Relaxed structures: MgMnPd14

One point defect at a time was put into MgMnPd14: Pd vacancy (site 2 of 5); Pd vacancy (site 5 of 5). The perfect cell has 32 atoms. Its lattice was held, and the atoms relaxed.

A neutral Pd vacancy (site 2 of 5) in MgMnPd14 (P4/mmm), 32-atom cell, spin-polarized, relaxed in r2SCAN:
{"group": "I4/mmm", "cell": {"a": 7.803, "c": 15.712}, "sites": [["Mg", "4d", 0, 0.5, 0.25], ["Mn", "4e", 0, 0, 0.2497], ["Pd", "2a", 0, 0, 0], ["Pd", "4c", 0, 0.5, 0], ["Pd", "8f", 0.25, 0.25, 0.25], ["Pd", "8h", 0.2479, 0.2479, 0.5], ["Pd", "16n", 0, 0.2458, 0.3759], ["Pd", "16n", 0, 0.2502, 0.1258]]}

A neutral Pd vacancy (site 2 of 5) in MgMnPd14 (P4/mmm), 32-atom cell, spin-polarized, relaxed in PBEsol:
{"group": "I4/mmm", "cell": {"a": 7.733, "c": 15.575}, "sites": [["Mg", "4d", 0, 0.5, 0.25], ["Mn", "4e", 0, 0, 0.25], ["Pd", "2a", 0, 0, 0], ["Pd", "4c", 0, 0.5, 0], ["Pd", "8f", 0.25, 0.25, 0.25], ["Pd", "8h", 0.2473, 0.2473, 0.5], ["Pd", "16n", 0, 0.2454, 0.3758], ["Pd", "16n", 0, 0.2493, 0.1256]]}

A neutral Pd vacancy (site 5 of 5) in MgMnPd14 (P4/mmm), 32-atom cell, spin-polarized, relaxed in r2SCAN:
31
Lattice="-5.5179 5.5179 0 -5.5179 -5.5179 0 -5.5179 0 7.8559" pbc="T T T"
Pd -5.505 -2.767 0.024
Pd -8.285 0.013 0.024
Mg -5.518 0 0.002
Pd -2.748 -0.009 0.011
Mn -8.294 2.742 0.023
Pd -5.526 2.77 0.011
Mg -11.001 0.035 0.055
Pd -6.882 -4.124 1.947
Pd -9.642 -1.364 1.947
Pd -6.899 -1.381 1.937
Pd -4.135 -1.43 1.942
Pd -6.948 1.383 1.942
Pd -4.14 1.378 1.94
Pd -6.9 4.136 1.951
Pd -8.271 -2.753 3.929
Pd -11.011 0.025 3.892
Pd -8.296 0.018 3.899
Pd -5.526 -0.008 3.922
Pd -11.017 2.739 3.899
Pd -8.305 2.731 3.898
Pd -5.527 2.762 3.915
Pd -8.273 5.509 3.915
Pd -9.654 -4.136 5.918
Pd -12.42 -1.384 5.894
Pd -9.654 -1.384 5.915
Pd -6.898 -1.38 5.915
Pd -12.419 1.382 5.915
Pd -9.653 1.383 5.91
Pd -6.899 1.384 5.919
Pd -9.652 4.136 5.919
Mn -8.276 2.759 7.855

A neutral Pd vacancy (site 5 of 5) in MgMnPd14 (P4/mmm), 32-atom cell, spin-polarized, relaxed in PBEsol:
31
Lattice="-5.4678 5.4678 0 -5.4678 -5.4678 0 -5.4678 0 7.7874" pbc="T T T"
Mn -8.198 -2.73 0.002
Pd -5.454 -2.741 0.017
Pd -8.209 0.014 0.017
Mg -5.469 -0.001 0.006
Pd -2.724 -0.008 0.016
Mn -8.215 2.72 0.013
Pd -5.475 2.744 0.016
Mg -10.895 0.041 0.063
Pd -6.822 -4.079 1.934
Pd -9.546 -1.354 1.934
Pd -6.838 -1.37 1.922
Pd -4.091 -1.439 1.924
Pd -6.907 1.377 1.924
Pd -4.101 1.366 1.927
Pd -6.839 4.096 1.937
Pd -8.194 -2.726 3.894
Pd -10.911 0.024 3.86
Pd -8.222 0.019 3.87
Pd -5.478 -0.011 3.882
Pd -2.733 -0.009 3.876
Pd -10.916 2.713 3.87
Pd -8.229 2.706 3.869
Pd -5.477 2.735 3.876
Pd -12.31 -1.374 5.837
Pd -9.564 -4.096 5.855
Pd -9.562 -1.374 5.859
Pd -6.836 -1.369 5.867
Pd -12.309 1.374 5.859
Pd -9.562 1.373 5.864
Pd -6.841 1.375 5.866
Pd -9.561 4.095 5.866
